Relaxed structures: HfNbCN

One point defect at a time was put into HfNbCN: N-on-C antisite; C-on-N antisite; Nb vacancy. The perfect cell has 28 atoms. Its lattice was held, and the atoms relaxed.

A neutral N-on-C antisite in HfNbCN (R3m), 28-atom cell, relaxed in PBEsol (Quantum ESPRESSO):
{"group": "R3", "cell": {"a": 8.375, "c": 15.581}, "sites": [["C", "9b", 0.0487, 0.239, 0.6656], ["C", "9b", 0.1426, 0.7148, 0.9988], ["Hf", "3a", 0, 0, 0.748], ["Hf", "9b", 0.0483, 0.2382, 0.4151], ["Hf", "9b", 0.1415, 0.7142, 0.7485], ["N", "3a", 0, 0, 0.0003], ["N", "3a", 0, 0, 0.5004], ["N", "9b", 0.0465, 0.2375, 0.1667], ["N", "9b", 0.1417, 0.7132, 0.5001], ["Nb", "3a", 0, 0, 0.2527], ["Nb", "9b", 0.0482, 0.242, 0.9187], ["Nb", "9b", 0.1439, 0.7156, 0.2526]]}

A neutral C-on-N antisite in HfNbCN (R3m), 28-atom cell, relaxed in PBEsol (Quantum ESPRESSO):
{"group": "R3", "cell": {"a": 8.375, "c": 15.581}, "sites": [["C", "3a", 0, 0, 0.4272], ["C", "3a", 0, 0, 0.9307], ["C", "9b", 0.0483, 0.2392, 0.0938], ["C", "9b", 0.1433, 0.715, 0.4267], ["Hf", "3a", 0, 0, 0.1762], ["Hf", "9b", 0.0489, 0.2381, 0.8451], ["Hf", "9b", 0.1426, 0.7141, 0.1769], ["N", "9b", 0.0467, 0.2364, 0.5956], ["N", "9b", 0.1437, 0.713, 0.9291], ["Nb", "3a", 0, 0, 0.6816], ["Nb", "9b", 0.0476, 0.2385, 0.3479], ["Nb", "9b", 0.1474, 0.7164, 0.6797]]}

A neutral Nb vacancy in HfNbCN (R3m), 28-atom cell, relaxed in PBEsol (Quantum ESPRESSO):
{"group": "R3", "cell": {"a": 8.375, "c": 15.581}, "sites": [["C", "3a", 0, 0, 0.9982], ["C", "9b", 0.0489, 0.2384, 0.665], ["C", "9b", 0.1366, 0.7172, 0.9981], ["Hf", "3a", 0, 0, 0.748], ["Hf", "9b", 0.0496, 0.2338, 0.4115], ["Hf", "9b", 0.1511, 0.7182, 0.755], ["N", "3a", 0, 0, 0.5006], ["N", "9b", 0.0516, 0.251, 0.1655], ["N", "9b", 0.1428, 0.7144, 0.5004], ["Nb", "9b", 0.051, 0.2441, 0.9202], ["Nb", "9b", 0.1354, 0.7156, 0.2513]]}
